Relaxed structures: Si3GeSn2

In Si3GeSn2 at 3 GPa, every Si atom was replaced by Nb or Pb. Each began in the structure of Si3GeSn2, and the atoms and the lattice relaxed at 3 GPa within its symmetry.

Pb3GeSn2 (I-4m2), at 3 GPa, relaxed in PBEsol (GPAW):
{"group": "I-4m2", "cell": {"a": 4.542, "c": 19.324}, "sites": [["Ge", "2c", 0, 0.5, 0.25], ["Pb", "2b", 0, 0, 0.5], ["Pb", "4e", 0, 0, 0.1739], ["Sn", "4f", 0, 0.5, 0.5867]]}
